Relaxed structures: MoIr2

Films of MoIr2 were cut with (001) or (101) faces. Each has the bulk's composition, and bare surfaces. Indices refer to the conventional cell of the ordered crystal (I41/amd). On the cubic axes of the simpler crystal in which Mo and Ir aren't told apart, (001) is of the type {100} and (101) is of the type {610}. The in-plane lattice was held at the bulk's, and all atoms relaxed.

The (101) surface of MoIr2 (I41/amd), 7.6 Å film, relaxed in r2SCAN:
24
Lattice="3.881 0 0 -1.9405 11.7504 0 0 0 20.3009" pbc="T T F"
Ir 0 3.408 6.691
Ir 1.94 5.387 6.923
Ir 0 7.299 7.231
Mo 1.94 9.22 7.555
Ir 0 11.116 7.866
Mo 0 1.267 8.048
Mo 1.94 3.207 8.361
Ir 0 5.054 8.735
Mo 1.94 7.024 8.879
Ir 0 8.917 9.343
Ir 1.94 10.824 9.664
Ir 1.94 0.979 9.986
Ir 0 2.817 10.315
Ir 1.94 4.723 10.637
Ir 0 6.629 10.958
Mo 1.94 8.522 11.422
Ir 0 10.492 11.566
Mo 0 0.589 11.939
Mo 1.94 2.529 12.253
Ir 0 4.43 12.435
Mo 1.94 6.326 12.746
Ir 0 8.247 13.07
Ir 1.94 10.159 13.377
Ir 1.94 0.387 13.61

The (101) surface of MoIr2 (I41/amd), 7.6 Å film, relaxed in PBEsol:
24
Lattice="3.8626 0 0 -1.9313 11.7043 0 0 0 20.3009" pbc="T T F"
Ir 0 3.414 6.703
Ir 1.931 5.364 6.939
Ir 0 7.268 7.248
Mo 1.931 9.182 7.559
Ir 0 11.062 7.87
Mo 0 1.268 8.064
Mo 1.931 3.185 8.369
Ir 0 5.041 8.745
Mo 1.931 6.987 8.905
Ir 0 8.877 9.349
Ir 1.931 10.777 9.663
Ir 1.931 0.975 9.977
Ir 0 2.806 10.324
Ir 1.931 4.709 10.638
Ir 0 6.608 10.952
Mo 1.931 8.498 11.396
Ir 0 10.444 11.556
Mo 0 0.596 11.931
Mo 1.931 2.513 12.237
Ir 0 4.423 12.431
Mo 1.931 6.304 12.742
Ir 0 8.217 13.052
Ir 1.931 10.121 13.362
Ir 1.931 0.367 13.598
